BaSrHfSnO6 (R-3m)

BaSrHfSnO6 was modelled from BaSrTi2O6 (Fm-3m; itself made from BaTiO3 by substitution) by replacing Ti by Hf, then making a 2 + 2 superlattice of Hf and Sn (111) planes.

VASP relaxed the cell in r2SCAN, with PBE PAW potentials (O, Sr_sv, Sn_d, Ba_sv_GW, Hf_pv), a 520 eV cutoff, Gaussian smearing of 0.02 eV. That geometry also served for the hybrid PBE0@PBE (GPAW). A copy was also relaxed with PBE (VASP).

Computing times, on virtual CPUs of a shared server
Method | k-points | One run
r2SCAN (VASP) | 5×5×5 | not given
r2SCAN (GPAW) | 5×5×5 | 91 min on 8 CPUs
PBE (VASP) | 5×5×5 | not given
PBE0@PBE (GPAW) | 3×3×3 | 26 min on 8 CPUs
One run is the wall time to compute the 20-atom cell from scratch, at fixed geometry with those k-points, plus any analysis of its bands, orbitals and charges, which differs between methods.

A machine-learned potential finds that this structure, once disturbed, distorts and gains at least 8 meV per atom.

data_BaSrHfSnO6
_symmetry_space_group_name_H-M 'R-3m'
_symmetry_Int_Tables_number 166
_cell_length_a 5.825
_cell_length_b 5.825
_cell_length_c 28.533
_cell_angle_alpha 90
_cell_angle_beta 90
_cell_angle_gamma 120
loop_
_atom_site_label
_atom_site_fract_x
_atom_site_fract_y
_atom_site_fract_z
O1 0 0.5 0
O2 0 0.5 0.5
O3 0.167 0.3341 0.0832
Sn1 0 0 0.3751
Hf1 0 0 0.1249
Sr1 0 0 0.2515
Ba1 0 0 0
Ba2 0 0 0.5

Hf has 6 O at 2.06 Å; Sn has 6 O at 2.05 to 2.06 Å.

Property | r2SCAN | PBE0@PBE | PBE
Band gap (eV) | 3.80 | 5.50 | 2.74
Formation energy (eV/atom) | −3.122 | n/a | −2.800
Volume per atom (Å³) | 13.97 | n/a | 14.36
Harmonic-mean electron mass (m_e) | 0.396 | n/a | 0.359
Harmonic-mean hole mass (m_e) | n/a | n/a | 1.16

In r2SCAN the gap is direct in this ordered cell; the valence edge is mainly O p.

At 0 K, the machine-learned potential SevenNet-0 finds it unstable, with imaginary vibration at the zone centre (down to 111i cm⁻¹).